Relaxed structures: SrCO3

In SrCO3, every Sr atom was replaced by Cd or Ba. Each began in the structure of SrCO3, and the atoms and the lattice relaxed within its symmetry.

CdCO3 (Pnma), unstable to distortion according to a learned potential, relaxed in PBEsol (VASP):
{"group": "Pnma", "cell": {"a": 5.747, "b": 5.101, "c": 7.371}, "sites": [["C", "4c", 0.0832, 0.75, 0.275], ["Cd", "4c", 0.2287, 0.75, 0.9031], ["O", "4c", 0.0834, 0.75, 0.4472], ["O", "8d", 0.0936, 0.5311, 0.1822]]}

CdCO3 (Pnma), held on the lattice of SrCO3, relaxed in PBEsol (VASP):
{"group": "Pnma", "cell": {"a": 5.951, "b": 5.103, "c": 8.414}, "sites": [["C", "4c", 0.023, 0.25, 0.7284], ["Cd", "4c", 0.1706, 0.25, 0.3634], ["O", "4c", 0.0335, 0.75, 0.4201], ["O", "8d", 0.0386, 0.0276, 0.8026]]}
